MoWO5 (Pmc21)

This crystal was derived from TiWO5 (Pmc21; itself made from Ta2O5 by substitution) by replacing Ti by Mo.

The geometry is from PBEsol (VASP, 520 eV cutoff) under symmetry constraints. Values from the machine-learned potential PET-OMat-S follow a separate relaxation.

Computing times, on virtual CPUs of a shared server
Method | k-points | One run
PBEsol (VASP) | 9×3×6 | not given
r2SCAN (GPAW) | 9×3×6 | 5.7 min on 8 CPUs
HSEsol (VASP) | 5×2×3 | not given
PET-OMat-S | n/a | under 1 s on 1 CPU
One run is the wall time to compute the 14-atom cell from scratch, at fixed geometry with those k-points, plus any analysis of its bands, orbitals and charges, which differs between methods.

A machine-learned potential finds that this structure, once disturbed, distorts and gains at least 172 meV per atom. The density of states is a broadened average over interpolated bands, and can be 20% or more from the value at the Fermi level itself.

{"space_group": "Pmc21 (No. 26)", "abc_angstrom": [3.572, 11.786, 5.542], "angles": [90, 90, 90], "sites": [["O", "2a", 0, 0.1335, 0.7591], ["O", "2a", 0, 0.3681, 0.2387], ["O", "2b", 0.5, 0.0195, 0.4027], ["O", "2b", 0.5, 0.5157, 0.0952], ["O", "2b", 0.5, 0.2509, 0.4983], ["Mo", "2b", 0.5, 0.1071, 0.662], ["W", "2b", 0.5, 0.3889, 0.3441]]}

Property | Method and value
Formation energy (eV/atom) | PBEsol gives −1.938
Volume per atom (Å³) | PBEsol gives 16.67, PET-OMat-S gives 16.72
Density of states within 0.4 eV of E_F (states/eV per atom) | PBEsol gives 0.36

It has no band gap in PBEsol, and the states at the Fermi level are mainly Mo d, W d and O p. Local-orbital vdW-DF2 in the program SIESTA has no result, as its relaxation didn't settle in 14 steps.

At 0 K, PET-OMat-S finds it unstable, with imaginary vibration in a supercell of 56 atoms (down to 139i cm⁻¹).